Crystal record: Er4Fe5Co3 (P-6m2)

The starting structure is that of ZrVCo (Amm2), with Zr replaced by Er, the Co on one of its sites replaced by Fe, and V replaced by Fe.

Method
VASP relaxed the atoms and the lattice in PBE, with PBE PAW potentials (Fe_pv, Co, Er_3), a 520 eV cutoff, Gaussian smearing of 0.1 eV and 3×6×6 k-points along the computed cell's own vectors. The spins are collinear and spin–orbit coupling is left out, so no moment has an orbital part. An atom's moment is the part within a sphere round it, so the atoms' moments needn't add up to the cell's. In a test, such moments on V to Ni lay typically 0.2 to 0.4 μB from measured ordered moments. In a test, a search of spin orders like the one below ended with antiparallel spins for three in four known antiferromagnets, and with parallel ones for seven in eight ferromagnets.

Computing times, on virtual CPUs of a shared server
Method | k-points | Work | Runs | Total CPU time
PBE (VASP) | 3×6×6 | 1 cell of 12 atoms, relaxed | 6 | 13 h
A total includes any relaxation, mostly from another method's geometry, and further runs for band edges, spin states, other properties or references, whose cells and meshes can differ.

The 4f electrons of Er are frozen in the core, as in Er³⁺, so no computed moment includes theirs. By Hund's rules the free ion has 9 μB, from spin and orbit together, and a crystal's field can lower that. The PBE formation energy is against the pure elements, each relaxed by the same method, and has no fitted corrections. In a test on known compounds, such values lay typically 0.05 eV per atom from measured enthalpies, and over 0.18 in one case of ten. It doesn't show whether the crystal is stable against other compounds.

Structure
The crystal is hexagonal (P-6m2). Its 12-atom cell in extended XYZ format, in Å:
12
Lattice="8.1875 0 0 0 2.565 4.4428 0 -2.565 4.4428" pbc="T T T"
Fe 0 1.292 5.178
Fe 0 -1.292 5.178
Fe 2.073 0 0
Fe 6.114 0 0
Fe 0 0 7.416
Co 4.094 0 1.489
Co 4.094 -1.276 3.698
Co 4.094 1.276 3.698
Er 2.575 0 5.924
Er 1.562 0 2.962
Er 6.626 0 2.962
Er 5.612 0 5.924

Spin moments in μB, without the 4f electrons of Er, in the same order of atoms:
PBE: 2.01 2.01 2.17 2.17 2.01 1.19 1.19 1.19 −0.49 −0.52 −0.52 −0.49

Results
Property | Method and value
Net spin moment of the 12-atom cell, without the 4f electrons of Er | PBE gives 11.78 μB
Formation energy | PBE gives −0.156 eV/atom
Volume | PBE gives 15.55 Å³ per atom

In PBE the state given has antiparallel spins that don't cancel, and no gap or one of under 0.1 eV. Its spins started with sizes of 3 μB on Fe and 2.5 μB on Co. The crystal was first relaxed from a start with parallel spins, and two other patterns of signs were then tried at that geometry. The first state is the one given. The nearest other had antiparallel spins that cancel, and lay 22 meV per atom of Co or Fe above it. An order that wasn't tried may lie lower. The relaxation kept the symmetry of the atoms and their starting spins. Any distortions of under 0.02 Å were then averaged out. The crystal started in the space group Amm2 and ended in P-6m2.